Relaxed structures: HfZr2TiS8

One point defect at a time was put into HfZr2TiS8: S vacancy (site 6 of 8); Hf-on-Zr antisite (site 2 of 2). The perfect cell has 24 atoms. Its lattice was held, and the atoms relaxed.

HfZr2TiS8 (Cm), relaxed in r2SCAN+D3(BJ):
{"group": "Cm", "cell": {"a": 24.059, "b": 3.601, "c": 6.234, "beta": 104.96}, "sites": [["Hf", "2a", 0.2503, 0, 0.2502], ["S", "2a", 0.0592, 0.5, 0.2123], ["S", "2a", 0.061, 0, 0.7406], ["S", "2a", 0.1869, 0, 0.5172], ["S", "2a", 0.1875, 0.5, 0.0242], ["S", "2a", 0.3128, 0, 0.9812], ["S", "2a", 0.3129, 0.5, 0.4772], ["S", "2a", 0.4392, 0.5, 0.2588], ["S", "2a", 0.4407, 0, 0.7868], ["Ti", "2a", 0.4999, 0.5, 0.0009], ["Zr", "2a", 0.0001, 0.5, 0.501], ["Zr", "2a", 0.2498, 0.5, 0.7497]]}

HfZr2TiS8 (Cm), relaxed in rVV10:
{"group": "Cm", "cell": {"a": 24.045, "b": 3.636, "c": 6.293, "beta": 105.12}, "sites": [["Hf", "2a", 0.2497, 0.5, 0.7497], ["S", "2a", 0.0601, 0.5, 0.2141], ["S", "2a", 0.0617, 0, 0.7414], ["S", "2a", 0.1862, 0, 0.5214], ["S", "2a", 0.1864, 0.5, 0.0186], ["S", "2a", 0.3134, 0, 0.9769], ["S", "2a", 0.314, 0.5, 0.4835], ["S", "2a", 0.4382, 0.5, 0.2586], ["S", "2a", 0.44, 0, 0.7862], ["Ti", "2a", 0.0001, 0, 0.9997], ["Zr", "2a", 0.2503, 0, 0.2504], ["Zr", "2a", 0.4999, 0, 0.4996]]}

A neutral S vacancy (site 6 of 8) in HfZr2TiS8 (Cm), 24-atom cell, spin-polarized, relaxed in r2SCAN+D3(BJ):
23
Lattice="-1.5673 -3.6008 6.0335 1.5673 -3.6008 -6.0335 12.0292 1.8004 -0.084" pbc="T T T"
S 11.728 -1.796 -4.536
S 8.31 -1.8 -3.188
Zr 0.82 -1.803 -3.014
S 5.232 -3.639 -2.897
S 1.893 -3.613 -1.565
Hf 6.376 -1.794 -1.568
S 10.939 -3.602 -1.356
S 10.951 -0.003 -1.362
S 7.512 -3.606 -0.193
S 7.527 -0.001 -0.191
Ti 0.001 -3.595 0.001
Ti 0.001 -0.006 0.004
S 4.442 -1.8 0.085
S 1.115 -5.404 1.271
S 1.093 -1.803 1.276
Zr 5.62 -3.565 1.482
S 10.16 -1.81 1.496
Zr 5.598 -0.015 1.471
S 6.814 -1.806 2.849
Zr -0.784 -1.803 3.02
S 3.668 -3.557 3.132
Hf 4.934 -1.797 4.428
S 0.323 -3.594 4.467

A neutral S vacancy (site 6 of 8) in HfZr2TiS8 (Cm), 24-atom cell, spin-polarized, relaxed in rVV10:
23
Lattice="-1.5824 -3.6364 6.0911 1.5824 -3.6364 -6.0911 12.0219 1.8182 -0.1168" pbc="T T T"
S 11.709 -1.808 -4.609
Zr 12.811 -3.636 -3.161
S 8.328 -1.818 -3.242
Zr 0.827 -1.82 -3.041
S 5.222 -3.674 -2.947
S 1.917 -3.649 -1.581
Hf 6.374 -1.817 -1.603
S 10.911 -3.636 -1.407
S 10.928 -0.003 -1.414
S 7.528 -3.642 -0.204
S 7.532 0.004 -0.204
Ti 12.02 -1.812 -0.118
Ti 12.019 1.816 -0.114
S 4.42 -1.817 0.071
S 1.128 -5.456 1.286
S 1.104 -1.819 1.291
Zr 5.604 -3.601 1.478
S 10.125 -1.83 1.48
Zr 5.601 -0.031 1.475
S 6.83 -1.819 2.866
S 3.639 -3.597 3.145
S 0.331 -3.626 4.509
Hf 4.924 -1.818 4.456

A neutral Hf-on-Zr antisite (site 2 of 2) in HfZr2TiS8 (Cm), 24-atom cell, relaxed in r2SCAN+D3(BJ):
24
Lattice="-1.5673 -3.6008 6.0335 1.5673 -3.6008 -6.0335 12.0292 1.8004 -0.084" pbc="T T T"
S 11.726 -1.8 -4.544
S 8.339 -1.816 -3.184
Zr 0.783 -1.801 -3.018
S 5.259 -3.602 -2.925
S 1.869 -3.6 -1.574
Hf 6.401 -1.801 -1.552
S 10.937 -3.603 -1.356
S 10.937 -0.002 -1.357
S 7.554 -3.602 -0.198
S 7.545 -0.001 -0.183
Ti 0 -7.194 -0.001
Ti 0.003 -3.593 0.001
S 4.481 -5.416 0.092
S 4.481 -1.787 0.092
S 1.094 -5.403 1.273
S 1.094 -1.802 1.273
Zr 5.628 -3.602 1.468
S 10.16 -1.8 1.489
Hf 5.627 -0.001 1.468
S 6.772 -1.786 2.849
Zr -0.784 -1.8 3.016
S 3.683 -3.602 3.123
S 0.301 -3.6 4.46
Hf 4.834 -1.801 4.481

A neutral Hf-on-Zr antisite (site 2 of 2) in HfZr2TiS8 (Cm), 24-atom cell, relaxed in rVV10:
24
Lattice="-1.5824 -3.6364 6.0911 1.5824 -3.6364 -6.0911 12.0219 1.8182 -0.1168" pbc="T T T"
S 11.71 -1.818 -4.618
S 8.363 -1.831 -3.229
S 5.244 -3.637 -2.971
S 1.894 -3.636 -1.59
Hf 6.4 -1.818 -1.583
S 10.916 -3.638 -1.406
S 10.916 -0.002 -1.406
S 7.571 -3.637 -0.214
S 7.563 0 -0.202
Ti 0.001 -7.267 -0.001
Ti 0.003 -3.631 0
S 4.456 -5.468 0.077
S 4.456 -1.806 0.077
S 1.106 -5.456 1.29
S 1.106 -1.82 1.29
Zr 5.622 -3.636 1.466
S 10.128 -1.818 1.472
Hf 5.621 0 1.466
Zr 11.229 -3.636 2.928
S 6.781 -1.806 2.862
Zr 11.23 0 2.928
S 3.653 -3.637 3.132
S 0.311 -3.636 4.501
Hf 4.818 -1.819 4.508
